Relaxed structures: Mg7SeTe6

Biaxial strain was applied to Mg7SeTe6 in the (0001) plane. Positive strain is tensile. Indices refer to the conventional cell of the ordered crystal (R-3m). On the cubic axes of the simpler crystal in which Se and Te aren't told apart, (0001) is of the type {111}. The atoms and the rest of the lattice relaxed, so that the only stress is the imposed one.

Mg7SeTe6 (R-3m), -1.2% biaxial strain in the (0001) plane, relaxed in PBE (VASP):
{"group": "R-3m", "cell": {"a": 4.129, "c": 72.132}, "sites": [["Mg", "3a", 0, 0, 0], ["Mg", "6c", 0, 0, 0.1454], ["Mg", "6c", 0, 0, 0.2849], ["Mg", "6c", 0, 0, 0.4302], ["Se", "3b", 0, 0, 0.5], ["Te", "6c", 0, 0, 0.0727], ["Te", "6c", 0, 0, 0.2122], ["Te", "6c", 0, 0, 0.3576]]}

Mg7SeTe6 (R-3m), +1.2% biaxial strain in the (0001) plane, relaxed in PBE (VASP):
{"group": "R-3m", "cell": {"a": 4.229, "c": 71.078}, "sites": [["Mg", "3a", 0, 0, 0], ["Mg", "6c", 0, 0, 0.1454], ["Mg", "6c", 0, 0, 0.2849], ["Mg", "6c", 0, 0, 0.4302], ["Se", "3b", 0, 0, 0.5], ["Te", "6c", 0, 0, 0.0727], ["Te", "6c", 0, 0, 0.2122], ["Te", "6c", 0, 0, 0.3576]]}

Mg7SeTe6 (R-3m), +2.4% biaxial strain in the (0001) plane, relaxed in PBE (VASP):
{"group": "R-3m", "cell": {"a": 4.279, "c": 70.559}, "sites": [["Mg", "3a", 0, 0, 0], ["Mg", "6c", 0, 0, 0.1454], ["Mg", "6c", 0, 0, 0.2849], ["Mg", "6c", 0, 0, 0.4302], ["Se", "3b", 0, 0, 0.5], ["Te", "6c", 0, 0, 0.0727], ["Te", "6c", 0, 0, 0.2122], ["Te", "6c", 0, 0, 0.3576]]}

Mg7SeTe6 (R-3m), +2.4% biaxial strain in the (0001) plane, other dimensions held, relaxed in PBE (VASP):
{"group": "R-3m", "cell": {"a": 4.279, "c": 71.601}, "sites": [["Mg", "3a", 0, 0, 0], ["Mg", "6c", 0, 0, 0.1453], ["Mg", "6c", 0, 0, 0.2849], ["Mg", "6c", 0, 0, 0.4302], ["Se", "3b", 0, 0, 0.5], ["Te", "6c", 0, 0, 0.0727], ["Te", "6c", 0, 0, 0.2122], ["Te", "6c", 0, 0, 0.3576]]}
